Relaxed structures from a DFT study of Pd on C's site in C (Fd-3m)

They can include metastable forms, forms that only their symmetry keeps from distorting, and reference structures, such as a clean host or a free molecule. Many lattices were held, and may come from another functional.

A supercell with the defect (63 C and 1 Pd atoms, charge +2), relaxed in r2SCAN:
64
Lattice="0 0 7.1222 0 -7.1222 0 7.1222 0 0" pbc="T T T"
Pd 0.445 -6.677 0.445
C 4.006 -6.677 0.445
C 2.258 -4.865 0.438
C 0.445 -3.116 0.445
C 4.006 -3.116 0.445
C 5.755 -1.367 0.438
C 5.755 -4.865 0.452
C 2.258 -1.367 0.452
C 3.125 -5.789 1.333
C 1.333 -3.997 1.333
C 4.873 -3.983 1.343
C 3.14 -2.25 1.343
C 6.68 -2.235 1.333
C 4.887 -0.443 1.333
C 6.504 -5.613 1.509
C 1.509 -0.619 1.509
C 3.999 -4.892 2.23
C 2.23 -3.123 2.23
C 5.783 -3.109 2.23
C 4.014 -1.34 2.23
C 2.258 -6.685 2.257
C 5.755 -6.67 2.257
C 0.438 -4.865 2.257
C 0.453 -1.367 2.257
C 1.333 -5.789 3.125
C 4.873 -5.779 3.14
C 3.115 -4.007 3.115
C 6.669 -3.983 3.14
C 1.343 -2.25 3.14
C 4.897 -2.225 3.115
C 3.14 -0.453 3.14
C 6.68 -0.443 3.125
C 0.445 -6.677 4.006
C 4.006 -6.677 4.006
C 2.23 -4.892 3.999
C 5.783 -4.892 4.013
C 0.445 -3.116 4.006
C 4.006 -3.116 4.006
C 2.23 -1.34 4.013
C 5.783 -1.34 3.999
C 3.14 -5.779 4.873
C 6.68 -5.789 4.887
C 1.343 -3.983 4.873
C 4.897 -4.007 4.897
C 3.115 -2.225 4.897
C 6.669 -2.25 4.873
C 4.873 -0.453 4.873
C 1.333 -0.443 4.887
C 2.258 -6.67 5.755
C 5.755 -6.685 5.755
C 0.453 -4.865 5.755
C 4.014 -4.892 5.782
C 2.23 -3.109 5.782
C 5.783 -3.123 5.782
C 0.438 -1.367 5.755
C 3.999 -1.34 5.782
C 1.509 -5.613 6.503
C 6.504 -0.619 6.503
C 4.887 -5.789 6.679
C 3.14 -3.983 6.669
C 6.68 -3.997 6.679
C 1.333 -2.235 6.679
C 4.873 -2.25 6.669
C 3.125 -0.443 6.679

A supercell with the defect (215 C and 1 Pd atoms, charge +2), relaxed in r2SCAN:
216
Lattice="0 0 10.6834 0 -10.6834 0 10.6834 0 0" pbc="T T T"
Pd 0.445 -10.238 0.445
C 4.017 -10.238 0.445
C 7.557 -10.238 0.445
C 5.787 -8.454 0.445
C 2.263 -8.421 0.435
C 0.445 -6.667 0.445
C 4.021 -6.663 0.445
C 7.553 -6.663 0.445
C 2.229 -4.897 0.445
C 5.787 -4.897 0.445
C 9.345 -4.897 0.445
C 0.445 -3.127 0.445
C 4.021 -3.131 0.445
C 7.553 -3.131 0.445
C 9.311 -1.372 0.435
C 5.787 -1.339 0.445
C 9.311 -8.421 0.455
C 2.263 -1.372 0.455
C 3.133 -9.351 1.333
C 6.671 -9.345 1.338
C 1.333 -7.55 1.333
C 4.9 -7.563 1.336
C 8.422 -7.532 1.348
C 3.12 -5.784 1.336
C 6.67 -5.78 1.338
C 10.235 -5.78 1.338
C 1.338 -4.013 1.338
C 4.903 -4.013 1.338
C 8.454 -4.009 1.336
C 3.151 -2.261 1.348
C 6.674 -2.23 1.336
C 10.241 -2.242 1.333
C 4.903 -0.448 1.338
C 8.441 -0.442 1.333
C 10.06 -9.169 1.514
C 1.514 -0.623 1.514
C 5.787 -10.238 2.229
C 4.01 -8.456 2.228
C 7.551 -8.449 2.235
C 2.228 -6.673 2.228
C 5.784 -6.673 2.228
C 9.339 -6.66 2.235
C 0.445 -4.897 2.229
C 4.01 -4.899 2.228
C 7.564 -4.894 2.228
C 2.235 -3.133 2.235
C 5.789 -3.12 2.228
C 9.346 -3.12 2.228
C 4.023 -1.344 2.235
C 7.563 -1.338 2.228
C 2.263 -10.248 2.263
C 9.311 -10.229 2.263
C 0.436 -8.421 2.263
C 0.455 -1.372 2.263
C 1.333 -9.351 3.133
C 4.9 -9.347 3.12
C 3.116 -7.567 3.116
C 6.668 -7.561 3.122
C 1.336 -5.784 3.12
C 4.896 -5.787 3.118
C 8.451 -5.778 3.122
C 3.122 -4.015 3.122
C 6.677 -4.006 3.118
C 10.238 -4.009 3.12
C 4.905 -2.232 3.122
C 8.458 -2.225 3.116
C 6.674 -0.445 3.12
C 10.241 -0.442 3.133
C 8.422 -9.335 3.152
C 10.225 -7.532 3.152
C 1.348 -2.261 3.152
C 3.151 -0.458 3.152
C 0.445 -10.238 4.017
C 4.021 -10.238 4.021
C 7.553 -10.238 4.021
C 2.228 -8.456 4.01
C 5.784 -8.455 4.01
C 9.339 -8.449 4.023
C 0.445 -6.663 4.021
C 4.007 -6.677 4.007
C 7.564 -6.673 4.01
C 2.229 -4.899 4.01
C 5.787 -4.897 4.008
C 9.345 -4.894 4.01
C 0.445 -3.131 4.021
C 4.01 -3.12 4.01
C 7.567 -3.117 4.007
C 2.235 -1.344 4.023
C 5.789 -1.338 4.01
C 9.346 -1.338 4.01
C 3.12 -9.347 4.9
C 6.67 -9.346 4.903
C 10.235 -9.345 4.903
C 1.336 -7.563 4.9
C 4.896 -7.565 4.896
C 8.451 -7.561 4.905
C 3.118 -5.787 4.896
C 6.675 -5.785 4.898
C 10.236 -5.78 4.903
C 1.338 -4.013 4.903
C 4.898 -4.008 4.898
C 8.456 -4.006 4.896
C 3.122 -2.232 4.905
C 6.677 -2.228 4.896
C 10.238 -2.23 4.9
C 1.338 -0.448 4.903
C 4.903 -0.447 4.903
C 8.454 -0.445 4.9
C 2.229 -10.238 5.787
C 5.787 -10.238 5.787
C 9.345 -10.238 5.787
C 0.445 -8.454 5.787
C 4.01 -8.455 5.784
C 7.564 -8.455 5.789
C 2.229 -6.673 5.784
C 5.787 -6.676 5.787
C 9.345 -6.673 5.789
C 0.445 -4.897 5.787
C 4.008 -4.897 5.787
C 7.566 -4.897 5.787
C 2.229 -3.12 5.789
C 5.787 -3.118 5.787
C 9.345 -3.12 5.784
C 0.445 -1.339 5.787
C 4.01 -1.338 5.789
C 7.564 -1.338 5.784
C 1.338 -9.345 6.671
C 4.903 -9.346 6.67
C 8.454 -9.347 6.674
C 3.122 -7.561 6.668
C 6.677 -7.565 6.677
C 10.238 -7.563 6.674
C 1.338 -5.78 6.67
C 4.898 -5.785 6.675
C 8.456 -5.787 6.677
C 3.118 -4.006 6.677
C 6.675 -4.008 6.675
C 10.236 -4.013 6.67
C 1.336 -2.23 6.674
C 4.896 -2.228 6.677
C 8.451 -2.232 6.668
C 3.12 -0.445 6.674
C 6.67 -0.447 6.67
C 10.235 -0.448 6.671
C 0.445 -10.238 7.557
C 4.021 -10.238 7.553
C 7.553 -10.238 7.553
C 5.789 -8.455 7.564
C 9.346 -8.456 7.563
C 2.235 -8.449 7.55
C 0.445 -6.663 7.553
C 4.01 -6.673 7.564
C 7.567 -6.677 7.567
C 2.229 -4.894 7.564
C 5.787 -4.897 7.566
C 9.345 -4.899 7.564
C 0.445 -3.131 7.553
C 4.007 -3.117 7.567
C 7.564 -3.12 7.564
C 2.228 -1.338 7.563
C 5.784 -1.338 7.564
C 9.339 -1.344 7.55
C 10.241 -9.351 8.441
C 3.151 -9.335 8.422
C 1.348 -7.532 8.422
C 10.225 -2.261 8.422
C 8.422 -0.458 8.422
C 1.333 -0.442 8.441
C 6.674 -9.347 8.454
C 4.905 -7.561 8.451
C 8.458 -7.567 8.458
C 3.122 -5.778 8.451
C 6.677 -5.787 8.456
C 10.238 -5.784 8.454
C 1.336 -4.009 8.454
C 4.896 -4.006 8.456
C 8.451 -4.015 8.451
C 3.116 -2.225 8.458
C 6.668 -2.232 8.451
C 4.9 -0.445 8.454
C 2.263 -10.229 9.311
C 5.787 -10.238 9.344
C 9.311 -10.248 9.311
C 7.563 -8.456 9.346
C 0.455 -8.421 9.311
C 4.023 -8.449 9.339
C 2.235 -6.66 9.339
C 5.789 -6.673 9.345
C 9.346 -6.673 9.346
C 0.445 -4.897 9.344
C 4.01 -4.894 9.345
C 7.564 -4.899 9.345
C 2.228 -3.12 9.346
C 5.784 -3.12 9.345
C 9.339 -3.133 9.339
C 0.436 -1.372 9.311
C 4.01 -1.338 9.346
C 7.551 -1.344 9.339
C 1.514 -9.169 10.06
C 10.06 -0.623 10.06
C 8.441 -9.351 10.241
C 4.903 -9.345 10.235
C 6.674 -7.563 10.238
C 10.241 -7.55 10.241
C 3.151 -7.532 10.225
C 1.338 -5.78 10.235
C 4.903 -5.78 10.236
C 8.454 -5.784 10.238
C 3.12 -4.009 10.238
C 6.67 -4.013 10.236
C 10.235 -4.013 10.235
C 8.422 -2.261 10.225
C 1.333 -2.242 10.241
C 4.9 -2.23 10.238
C 3.133 -0.442 10.241
C 6.671 -0.448 10.235

A supercell with the defect (63 C and 1 Pd atoms, charge +2), relaxed in HSE06 with r2SCAN's correction to the forces for the k-mesh:
64
Lattice="0 0 7.0868 0 -7.0868 0 7.0868 0 0" pbc="T T T"
Pd 0.444 -6.645 0.442
C 3.987 -6.645 0.442
C 2.247 -4.841 0.437
C 5.727 -4.841 0.448
C 0.444 -3.101 0.442
C 3.987 -3.101 0.442
C 2.248 -1.362 0.448
C 5.727 -1.361 0.437
C 3.108 -5.759 1.327
C 1.326 -3.977 1.327
C 4.848 -3.962 1.337
C 3.123 -2.237 1.337
C 6.645 -2.223 1.327
C 4.862 -0.44 1.327
C 6.47 -5.585 1.502
C 1.501 -0.615 1.503
C 2.247 -6.65 2.246
C 5.727 -6.639 2.246
C 3.98 -4.869 2.218
C 0.438 -4.841 2.246
C 2.22 -3.108 2.218
C 5.755 -3.095 2.218
C 0.449 -1.361 2.246
C 3.994 -1.334 2.218
C 1.326 -5.759 3.11
C 4.848 -5.75 3.124
C 3.099 -3.986 3.101
C 6.636 -3.962 3.124
C 1.336 -2.237 3.124
C 4.872 -2.213 3.101
C 3.123 -0.45 3.124
C 6.645 -0.44 3.11
C 0.444 -6.645 3.985
C 3.987 -6.644 3.985
C 2.22 -4.869 3.979
C 5.755 -4.869 3.992
C 0.444 -3.101 3.985
C 3.987 -3.101 3.985
C 2.22 -1.334 3.992
C 5.755 -1.334 3.979
C 3.123 -5.75 4.85
C 1.336 -3.962 4.85
C 6.636 -2.237 4.85
C 4.848 -0.45 4.85
C 6.645 -5.759 4.864
C 4.872 -3.986 4.873
C 3.099 -2.213 4.874
C 1.326 -0.44 4.864
C 2.248 -6.639 5.725
C 5.727 -6.65 5.725
C 0.449 -4.841 5.725
C 0.438 -1.362 5.725
C 3.994 -4.869 5.753
C 2.22 -3.095 5.753
C 5.755 -3.108 5.753
C 3.98 -1.334 5.753
C 1.501 -5.584 6.472
C 6.47 -0.615 6.472
C 4.862 -5.759 6.647
C 3.123 -3.962 6.637
C 6.645 -3.977 6.647
C 1.326 -2.223 6.647
C 4.848 -2.237 6.637
C 3.108 -0.44 6.647

A supercell with the defect (63 C and 1 Pd atoms, charge +2), relaxed in PBEsol with r2SCAN's correction to the forces for the k-mesh:
64
Lattice="0 0 7.1099 0 -7.1099 0 7.1099 0 0" pbc="T T T"
Pd 0.445 -6.666 0.444
C 4 -6.666 0.444
C 2.254 -4.857 0.439
C 5.746 -4.858 0.449
C 0.445 -3.111 0.444
C 4 -3.111 0.444
C 2.254 -1.365 0.449
C 5.746 -1.366 0.439
C 3.119 -5.778 1.332
C 1.33 -3.989 1.332
C 4.864 -3.975 1.342
C 3.133 -2.244 1.342
C 6.667 -2.23 1.332
C 4.878 -0.441 1.332
C 6.49 -5.601 1.509
C 1.507 -0.618 1.508
C 3.994 -4.885 2.225
C 2.227 -3.118 2.225
C 5.773 -3.105 2.225
C 4.007 -1.338 2.225
C 2.254 -6.671 2.253
C 5.746 -6.661 2.252
C 0.44 -4.858 2.252
C 0.45 -1.366 2.253
C 1.33 -5.778 3.121
C 4.864 -5.768 3.135
C 3.109 -3.999 3.111
C 6.656 -3.975 3.135
C 1.341 -2.245 3.135
C 4.888 -2.22 3.111
C 3.133 -0.452 3.135
C 6.667 -0.441 3.121
C 0.445 -6.666 3.998
C 4 -6.666 3.999
C 2.227 -4.885 3.992
C 5.773 -4.885 4.005
C 0.445 -3.111 3.999
C 4 -3.111 3.998
C 2.227 -1.338 4.005
C 5.773 -1.338 3.992
C 3.133 -5.768 4.865
C 6.667 -5.778 4.88
C 1.341 -3.975 4.865
C 4.888 -3.999 4.889
C 3.109 -2.22 4.889
C 6.657 -2.244 4.865
C 4.864 -0.452 4.865
C 1.33 -0.441 4.88
C 2.254 -6.661 5.744
C 5.746 -6.671 5.744
C 0.45 -4.857 5.744
C 0.44 -1.365 5.744
C 4.007 -4.885 5.772
C 2.227 -3.105 5.772
C 5.773 -3.118 5.772
C 3.994 -1.338 5.772
C 1.507 -5.602 6.492
C 6.491 -0.618 6.492
C 4.878 -5.778 6.669
C 3.133 -3.975 6.658
C 6.667 -3.989 6.669
C 1.33 -2.23 6.669
C 4.864 -2.245 6.658
C 3.119 -0.441 6.669
